In3AlGaAsSb4 (Cm)

In3AlGaAsSb4 was modelled from In3Al2AsSb4 (Cm; itself made from InSb by substitution) by replacing 50% of the Al by Ga in an ordered pattern.

VASP relaxed the cell in PBE, with PBE PAW potentials (Al, Ga_d, As, In_d, Sb), a 450 eV cutoff, Gaussian smearing of 0.02 eV. A copy was also relaxed with the machine-learned potential PET-MAD-S 1.6.

Computing times, on virtual CPUs of a shared server
Method | k-points | One run
PBE (VASP) | 5×5×5 | 4 min on 2 CPUs
revTPSS (VASP) | 5×5×5 | 4.2 min on 8 CPUs
PET-MAD-S 1.6 | n/a | under 1 s on 1 CPU
One run is the wall time to compute the 10-atom cell from scratch, at fixed geometry with those k-points, plus any analysis of its bands, orbitals and charges, which differs between methods.

The crystal is monoclinic (Cm). Its primitive cell in POSCAR format:
In3AlGaAsSb4
1.0
0 -4.5067 0
-7.4846 2.2534 0.0208
-2.0146 2.2534 -9.5665
Ga Al As In Sb
1 1 1 3 4
Direct
0.0047 0.999 0.0104
0.6063 0.8046 0.408
0.1872 0.8457 0.5287
0.1968 0.6142 0.7793
0.3881 0.1734 0.6028
0.8025 0.4069 0.198
0.4113 0.4621 0.3606
0.5979 0.0392 0.1567
0.8059 0.6697 0.9421
0.9993 0.2352 0.7635

Al has 2 As at 2.59 and 2 Sb at 2.70 to 2.71 Å; Ga has 4 Sb at 2.68 to 2.72 Å.

Property | PBE | PET-MAD-S 1.6
Formation energy (eV/atom) | −0.152 | −0.261
Volume per atom (Å³) | 32.29 | 31.04
Bulk modulus (GPa) | n/a | 47

It has no band gap in PBE.

At 0 K, PET-MAD-S 1.6 finds no imaginary vibration in a supercell of 80 atoms. Its PBE energy of mixing from In3Al2AsSb4 and In3Ga2AsSb4 in the Cm structure is −5 meV/atom.